Relaxed structures from a DFT study of Ti on Hf's site in HfO2 (P42/nmc)

They can include metastable forms and reference structures, such as a clean host or a free molecule. Learned potentials proposed many of the starting structures, and made any amorphous part.

A periodic cell (Hf19O40Ti, charge -4), relaxed in HSE06:
60
Lattice="3.5764 7.1528 -5.2019 3.5764 7.1528 5.2019 7.1528 -3.5764 -5.2019" pbc="T T T"
O 9.822 2.819 -8.12
O 7.99 4.517 -7.514
Hf 9.944 4.586 -6.699
Hf 6.249 4.45 -6.33
O 9.319 6.246 -5.704
O 6.292 2.535 -5.476
O 9.728 2.854 -5.493
O 13.381 9.648 -5.457
O 6.291 6.343 -5.417
O 7.993 8.226 -5.009
O 11.521 7.981 -4.924
O 8.182 0.905 -4.848
O 7.758 4.482 -4.789
O 4.723 4.403 -4.66
Hf 8.011 -1.042 -4.066
Hf 4.506 2.427 -4.043
Hf 8.075 6.383 -4.004
Hf 8.074 2.708 -3.889
Hf 11.63 9.831 -3.925
Hf 4.563 6.194 -3.75
Hf 11.9 6.256 -3.797
Hf 8.008 9.902 -3.729
O 6.239 -0.906 -3.069
O 9.908 6.458 -3.137
O 9.973 2.734 -2.866
O 9.878 9.82 -2.87
O 6.119 9.981 -2.899
O 6.138 2.831 -2.845
O 6.379 6.183 -2.814
O 2.919 2.887 -2.723
O 4.542 8.039 -2.523
O 4.455 0.792 -2.438
O 8.027 8.099 -2.448
O 7.98 1.296 -2.324
O 8.181 4.443 -2.311
O 11.719 8.103 -2.335
O 4.482 4.869 -2.004
O 8.001 11.269 -2.005
Hf 9.806 7.968 -1.458
Hf 6.377 4.491 -1.383
Hf 2.725 0.889 -1.329
Hf 6.283 0.892 -1.281
Hf 9.914 4.266 -1.26
Hf 6.072 11.46 -1.342
Ti 6.262 7.992 -1.224
Hf 2.681 4.509 -1.132
O 10.201 6.191 -0.57
O 2.526 2.618 -0.284
O 6.331 2.794 -0.228
O 6.214 6.102 -0.094
O 6.349 9.859 -0.099
O 8.276 7.806 0.132
O 4.254 8.249 0.122
O 0.847 0.717 0.173
O 8.258 4.515 0.275
O 4.175 4.523 0.534
Hf 4.5 6.505 1.163
Hf 7.793 6.226 1.409
O 6.047 6.084 2.515
O 4.513 8.179 2.786

A periodic cell (Hf19O40Ti, charge -4), relaxed in DD-RSH-CAM:
60
Lattice="3.5764 7.1528 -5.2019 3.5764 7.1528 5.2019 7.1528 -3.5764 -5.2019" pbc="T T T"
O 9.893 2.861 -8.191
O 8.028 4.404 -7.497
Hf 9.881 4.449 -6.603
Hf 6.31 4.507 -6.353
O 9.405 2.704 -5.647
O 9.648 6.291 -5.632
O 6.288 2.595 -5.507
O 13.371 9.762 -5.533
O 6.287 6.406 -5.423
O 8.086 8.166 -5.08
O 11.514 8.024 -4.979
O 8.071 0.814 -4.892
O 7.879 4.532 -4.835
O 4.762 4.487 -4.712
Hf 11.867 6.064 -4.065
Hf 4.428 2.541 -4.013
Hf 8.037 2.687 -3.961
Hf 8.154 6.396 -3.974
Hf 8.063 -0.964 -3.924
Hf 8.016 9.848 -3.854
Hf 11.655 9.82 -3.865
Hf 4.643 6.244 -3.762
O 6.259 -1.027 -2.994
O 9.857 2.579 -2.965
O 9.906 6.217 -2.963
O 6.17 2.778 -2.864
O 6.454 6.061 -2.876
O 9.812 9.915 -2.912
O 6.236 10.061 -2.915
O 2.793 2.877 -2.743
O 8.113 8.074 -2.564
O 4.538 0.873 -2.466
O 7.937 0.968 -2.375
O 8.148 4.27 -2.277
O 11.636 8.227 -2.333
O 4.619 8.063 -2.245
O 8.092 11.701 -2.174
O 4.456 4.82 -2.081
Hf 2.774 0.908 -1.415
Hf 6.347 4.537 -1.386
Hf 9.788 8.015 -1.447
Hf 6.176 11.662 -1.443
Hf 6.263 1.009 -1.254
Hf 9.883 4.431 -1.27
Hf 2.634 4.447 -1.188
Ti 5.918 8.142 -0.678
O 9.904 6.251 -0.397
O 2.599 2.585 -0.255
O 6.235 2.796 -0.264
O 6.494 10.055 -0.229
O 6.206 6.145 -0.086
O 8.127 7.959 0.098
O 0.788 0.835 0.325
O 8.135 4.487 0.279
O 4.001 7.84 0.314
O 4.188 4.506 0.426
Hf 8.012 6.267 1.273
Hf 4.627 6.261 1.418
O 6.369 6.162 2.514
O 4.523 7.991 2.888
